Relaxed structures: AlGaN2

In AlGaN2, every Ga atom was replaced by B, Sc or In. Each began in the structure of AlGaN2, and the atoms and the lattice relaxed within its symmetry.

AlGaN2 (P-4m2), relaxed in PW91 (VASP):
{"group": "P-4m2", "cell": {"a": 3.167, "c": 4.461}, "sites": [["Al", "1c", 0.5, 0.5, 0.5], ["Ga", "1a", 0, 0, 0], ["N", "2g", 0, 0.5, 0.7379]]}

AlBN2 (P-4m2), relaxed in PW91 (VASP):
{"group": "P-4m2", "cell": {"a": 2.813, "c": 4.14}, "sites": [["Al", "1c", 0.5, 0.5, 0.5], ["B", "1a", 0, 0, 0], ["N", "2g", 0, 0.5, 0.7899]]}

ScAlN2 (P-4m2), relaxed in PW91 (VASP):
{"group": "P-4m2", "cell": {"a": 3.277, "c": 4.682}, "sites": [["Al", "1c", 0.5, 0.5, 0.5], ["N", "2g", 0, 0.5, 0.7238], ["Sc", "1a", 0, 0, 0]]}

AlInN2 (P-4m2), held on the lattice of AlGaN2, relaxed in PBE (ABINIT):
{"group": "P-4m2", "cell": {"a": 3.17, "c": 4.466}, "sites": [["Al", "1c", 0.5, 0.5, 0.5], ["In", "1a", 0, 0, 0], ["N", "2g", 0, 0.5, 0.7059]]}

AlInN2 (P-4m2), held on the lattice of AlGaN2, relaxed in PW91 (VASP):
{"group": "P-4m2", "cell": {"a": 3.167, "c": 4.461}, "sites": [["Al", "1c", 0.5, 0.5, 0.5], ["In", "1a", 0, 0, 0], ["N", "2g", 0, 0.5, 0.7056]]}
